Crystal record: PtPdAg4 (Pmmm)

The starting structure is a calculated one from the Alexandria database (agm005745065).

r2SCAN: meta-GGA DFT (our DFT code), gave the structure
HSE06: hybrid DFT (our DFT code), relaxed for itself
PBEsol: plane-wave DFT (our DFT code), relaxed for itself
PBEsol+SOC: plane-wave DFT (VASP), at the r2SCAN geometry

Computing times, on virtual CPUs of a shared AMD EPYC server
Method | k-points | One run
r2SCAN (our DFT code) | 13×9×5 | 58 s on 1 CPU
r2SCAN (VASP) | 13×9×5 | not given
PBEsol (our DFT code) | 13×9×5 | 34 s on 1 CPU
PBEsol+SOC (VASP) | 13×9×5 | not given
r2SCAN (our DFT code, second run) | 13×9×5 | 40 s on 1 CPU
HSE06 (our DFT code) | 11×7×4 | 44 s on 4 CPUs
RPA@r2SCAN (VASP) | n/a | not given
One run is the wall time to compute the 6-atom cell from scratch, at fixed geometry with those k-points, plus any analysis of its bands, orbitals and charges, which differs between methods. The RPA's time for a cell covers about twenty starts of its program, on the primitive cell and several k-meshes, which count as one run.

HSE06 tends to make a metal's bands too wide and its moments too large, so a GGA is often nearer to measurement. The density of states is a broadened average over interpolated bands, and can be 20% or more from the value at the Fermi level itself.

The crystal is orthorhombic (Pmmm). Its primitive cell in extended XYZ format, in Å:
6
Lattice="2.8327 0 0 0 4.0787 0 0 0 8.5242" pbc="T T T"
Pd 0 0 0
Ag 0 0 2.85
Ag 0 0 5.674
Ag 1.416 2.039 1.402
Ag 1.416 2.039 7.122
Pt 1.416 2.039 4.262

Property | r2SCAN | HSE06 | PBEsol | PBEsol+SOC
Formation energy (eV/atom) | −0.047 | −0.067 | −0.015 | n/a
Volume per atom (Å³) | 16.41 | 16.64 | 15.90 | n/a
Bulk modulus (GPa) | n/a | 122 | 155 | n/a
Density of states at E_F (states/eV per atom) | 0.27 | 0.22 | 0.31 | 0.35
Shear modulus (GPa) | n/a | 39 | 49 | n/a
Debye temperature from elasticity (K) | n/a | 235 | 261 | n/a
Highest phonon at Γ (cm⁻¹) | 180 | 175 | 193 | n/a

It has no band gap in r2SCAN. It has none in HSE06 either. The machine-learned potential SevenNet-0 disagrees on the shear modulus, giving 23 GPa.

At 0 K, r2SCAN finds no imaginary vibration at the zone centre. The RPA's numerical error is about 5 meV per atom in a crystal with a clear gap and 15 in one without, or at times three times that, so it doesn't resolve smaller differences. In RPA@r2SCAN (VASP), at the r2SCAN geometry, this crystal's formation energy from the elements is −0.019 eV/atom.